Relaxed structures: NiTe2

One point defect at a time was put into NiTe2: Te-on-Ni antisite; Ni-on-Te antisite. The perfect cell has 27 atoms. Its lattice was held, and the atoms relaxed.

NiTe2 (P-3m1), relaxed in PBE (VASP):
{"group": "P-3m1", "cell": {"a": 3.889, "c": 5.305}, "sites": [["Ni", "1a", 0, 0, 0], ["Te", "2d", "1/3", "2/3", 0.7536]]}

A neutral Te-on-Ni antisite in NiTe2 (P-3m1), 27-atom cell, relaxed in PBE (VASP):
{"group": "R-3m", "cell": {"a": 11.667, "c": 15.915}, "sites": [["Ni", "6c", 0, 0, 0.3376], ["Ni", "18f", 0, 0.335, 0], ["Te", "3a", 0, 0, 0], ["Te", "18h", 0.0854, 0.5427, 0.575], ["Te", "18h", 0.1103, 0.2206, 0.5792], ["Te", "18h", 0.1106, 0.2211, 0.2546]]}

A neutral Ni-on-Te antisite in NiTe2 (P-3m1), 27-atom cell, relaxed in PBE (VASP):
{"group": "R3m", "cell": {"a": 11.667, "c": 15.915}, "sites": [["Ni", "3a", 0, 0, 0.8838], ["Ni", "9b", 0.0884, 0.5442, 0.5512], ["Ni", "9b", 0.1102, 0.2205, 0.2258], ["Ni", "9b", 0.111, 0.5555, 0.23], ["Te", "3a", 0, 0, 0.307], ["Te", "3a", 0, 0, 0.6451], ["Te", "9b", 0.21, 0.105, 0.1351], ["Te", "9b", 0.2203, 0.1101, 0.8155], ["Te", "9b", 0.222, 0.444, 0.1474], ["Te", "18c", 0.0011, 0.3385, 0.6415]]}
